Crystal record: LaMn6Ge4P2 (Cmcm)

The starting structure is that of YFe6Ge6 (Cmcm), with Fe replaced by Mn, Y replaced by La, and the Ge on one of its sites replaced by P.

Method
VASP relaxed the atoms and the lattice in PBE, with PBE PAW potentials (P, Mn_pv, Ge_d, La), a 520 eV cutoff, Gaussian smearing of 0.1 eV and 4×4×5 k-points along the computed cell's own vectors. The spins are collinear and spin–orbit coupling is left out, so no moment has an orbital part. An atom's moment is the part within a sphere round it, so the atoms' moments needn't add up to the cell's. In a test, such moments on V to Ni lay typically 0.2 to 0.4 μB from measured ordered moments. In a test, a search of spin orders like the one below ended with antiparallel spins for three in four known antiferromagnets, and with parallel ones for seven in eight ferromagnets.

Computing times, on virtual CPUs of a shared server
Method | k-points | Work | Runs | Total CPU time
PBE (VASP) | 4×4×5 | 1 cell of 26 atoms, relaxed | 5 | 17 h
A total includes any relaxation, mostly from another method's geometry, and further runs for band edges, spin states, other properties or references, whose cells and meshes can differ.

The PBE formation energy is against the pure elements, each relaxed by the same method, and has no fitted corrections. In a test on known compounds, such values lay typically 0.05 eV per atom from measured enthalpies, and over 0.18 in one case of ten. It doesn't show whether the crystal is stable against other compounds.

Structure
The crystal is orthorhombic (Cmcm). Its 26-atom cell in POSCAR format:
LaMn6Ge4P2
1.0
4.1089 -8.9373 0
4.1089 8.9373 0
0 0 5.1606
P Mn Ge La
4 12 8 2
Direct
0.5345 0.7791 0.25
0.7791 0.5345 0.75
0.4655 0.2209 0.75
0.2209 0.4655 0.25
0.5 0 0.5
0 0.5 0.5
0.5 0 0
0 0.5 0
0.7421 0.7421 0.5
0.7421 0.7421 0
0.2579 0.2579 0.5
0.2579 0.2579 0
0.6187 0.8683 0.75
0.8683 0.6187 0.25
0.3813 0.1317 0.25
0.1317 0.3813 0.75
0.9584 0.0416 0.75
0.0416 0.9584 0.25
0.4589 0.5411 0.75
0.5411 0.4589 0.25
0.7871 0.2129 0.75
0.2129 0.7871 0.25
0.2953 0.7047 0.75
0.7047 0.2953 0.25
0.8729 0.1271 0.25
0.1271 0.8729 0.75

Spin moments in μB, in the same order of atoms:
PBE: −0.10 −0.10 −0.10 −0.10 2.16 2.16 2.16 2.16 2.09 2.09 2.09 2.09 2.12 2.12 2.12 2.12 −0.09 −0.09 −0.09 −0.09 −0.09 −0.09 −0.09 −0.09 −0.09 −0.09

Results
Net spin moment of the 26-atom cell: PBE gives 24.24 μB
Formation energy: PBE gives −0.254 eV/atom
Volume: PBE gives 14.58 Å³ per atom

In PBE the state given has parallel spins, and no gap or one of under 0.1 eV. Its spins started with sizes of 4 μB on Mn. The crystal was first relaxed from a start with parallel spins, and two other patterns of signs were then tried at that geometry. The first state is the one given. The nearest other had antiparallel spins that don't cancel, with a net moment of 20.48 μB for this cell, and lay 47 meV per atom of Mn above it. An order that wasn't tried may lie lower. The relaxation kept the symmetry of the atoms and their starting spins. Any distortions of under 0.02 Å were then averaged out.